Relaxed structures: Y2ScAlO6

Films of Y2ScAlO6 with (11-20) faces were cut to different thicknesses. Each has the bulk's composition, and bare surfaces. The in-plane lattice was held at the bulk's, and all atoms relaxed.

The (11-20) surface of Y2ScAlO6 (R-3), 5.5 Å film, relaxed in r2SCAN (VASP):
20
Lattice="5.3869 -0.0003 0 -0.1925 7.6837 0 0 0 18.1438" pbc="T T F"
O 0.958 3.766 6.809
O 4.548 7.483 6.84
O 3.046 2.032 7.575
Y -0.042 2.075 7.724
Sc 2.788 7.68 7.693
Y 0.032 5.678 7.755
Al 2.429 3.766 7.898
O 2.264 5.677 7.998
O 4.165 4.001 8.57
O 1.156 0.44 8.76
O 1.441 3.401 9.384
O 3.627 7.524 9.574
O 0.141 5.848 10.146
Al 0.168 0.076 10.246
Y 2.64 1.767 10.419
Y 2.373 5.847 10.389
Sc 5.004 3.845 10.451
O 4.938 1.809 10.569
O 1.639 0.076 11.335
O 3.243 4.042 11.304

The (11-20) surface of Y2ScAlO6 (R-3), 8.2 Å film, relaxed in r2SCAN (VASP):
30
Lattice="5.3869 -0.0003 0 -0.1925 7.6837 0 0 0 20.8772" pbc="T T F"
O 4.639 7.647 6.834
O 0.97 4.014 6.867
O 2.623 2.029 7.225
Sc 2.984 0.101 7.619
Y 0.231 1.994 7.595
Y 5.194 5.63 7.708
Al 2.508 3.771 7.859
O 2.745 5.662 7.979
O 4.258 3.598 8.567
O 1.191 0.549 9.01
O 3.824 0.179 9.43
O 1.654 3.44 9.434
O 0.102 5.846 9.886
Y 2.557 5.938 10.349
Al 0 0 10.439
Sc -0.096 3.842 10.439
Y 2.638 1.745 10.528
O 5.093 1.838 10.991
O 3.541 4.243 11.443
O 1.37 7.504 11.447
O 4.003 7.135 11.867
O 0.937 4.086 12.311
O 2.45 2.022 12.898
Al 2.687 3.912 13.018
Y 0 2.054 13.169
Y 4.963 5.689 13.283
Sc 2.211 7.583 13.258
O 2.571 5.655 13.653
O 0.556 0.036 14.043
O 4.224 3.669 14.011

The (11-20) surface of Y2ScAlO6 (R-3), 10.9 Å film, relaxed in r2SCAN (VASP):
40
Lattice="5.3869 -0.0003 0 -0.1925 7.6837 0 0 0 23.6105" pbc="T T F"
O 0.961 4.018 6.845
O 4.609 7.667 6.827
O 2.584 2.027 7.268
Y 0.213 1.986 7.554
Sc 2.976 0.092 7.671
Y 5.185 5.644 7.694
Al 2.5 3.792 7.835
O 2.763 5.669 7.95
O 4.256 3.587 8.546
O 1.17 0.493 8.957
O 1.695 3.586 9.45
O 3.804 0.191 9.496
O -0.007 5.848 9.864
Y 2.483 1.744 10.448
Sc 5.251 3.846 10.428
Y 2.568 5.824 10.365
Al -0.166 7.659 10.443
O -0.013 1.83 10.941
O 1.42 7.374 11.455
O 3.633 4.336 11.627
O 4.159 7.189 11.984
O 0.984 4.151 12.155
O 2.61 2.012 12.669
Y 0.114 2.098 13.163
Al 2.571 3.866 13.167
Y 5.224 5.701 13.245
Sc 2.541 7.679 13.183
O 2.412 5.677 13.747
O 4.18 3.65 14.114
O 0.902 0.255 14.161
O 1.427 3.349 14.654
O 3.729 0.255 15.065
O 5.029 5.856 15.661
Al 0.097 0.049 15.775
Sc 5.008 3.749 15.94
Y 2.607 5.881 15.917
Y 2.384 1.856 16.056
O 0.013 1.814 16.342
O 3.183 3.858 16.783
O 1.443 7.508 16.765
